MnFe3PtNi (Pm)

MnFe3PtNi was derived from MnFe3PdNi (Pm; itself made from Fe2Ni by substitution) by replacing Pd by Pt.

PBEsol: plane-wave DFT (VASP), gave the structure
LDA: plane-wave DFT (GPAW), at the PBEsol geometry

Computing times, on virtual CPUs of a shared Intel Xeon server
Method | k-points | One run
PBEsol (VASP) | 9×13×6 | not given
LDA (GPAW) | 9×13×6 | 13 min on 8 CPUs
One run is the wall time to compute the 6-atom cell from scratch, at fixed geometry with those k-points, plus any analysis of its bands, orbitals and charges, which differs between methods.

The formation energy's elemental references include antiferromagnetic fcc Mn. The density of states is a broadened average over interpolated bands, and can be 20% or more from the value at the Fermi level itself. The spins were started parallel, and another order may lie lower.

data_MnFe3PtNi
_symmetry_space_group_name_H-M 'Pm'
_symmetry_Int_Tables_number 6
_cell_length_a 4.191
_cell_length_b 2.722
_cell_length_c 6.209
_cell_angle_alpha 90
_cell_angle_beta 99.41
_cell_angle_gamma 90
loop_
_atom_site_label
_atom_site_fract_x
_atom_site_fract_y
_atom_site_fract_z
Mn1 0.2061 0.5 0.3393
Fe1 0.8007 0.5 0.6638
Fe2 0.7158 0 0.3444
Fe3 0.2901 0 0.6511
Ni1 0.994 0 0.0013
Pt1 0.4933 0.5 0.0002

Method | Formation energy (eV/atom) | Spin moment per atom (μB) | Volume per atom (Å³) | Density of states at E_F (states/eV per atom)
PBEsol | 0.033 | 1.50 | 11.65 | 1.27
LDA | n/a | 1.35 | n/a | 1.39

It has no band gap in PBEsol, and the states at the Fermi level are mainly Fe d and Mn d. Local-orbital PBEsol in the program CP2K has no result, as it didn't converge within the allowed steps. r2SCAN in the program VASP has no result, as its relaxation didn't settle in 14 steps.

In PBEsol it is unstable against its elements.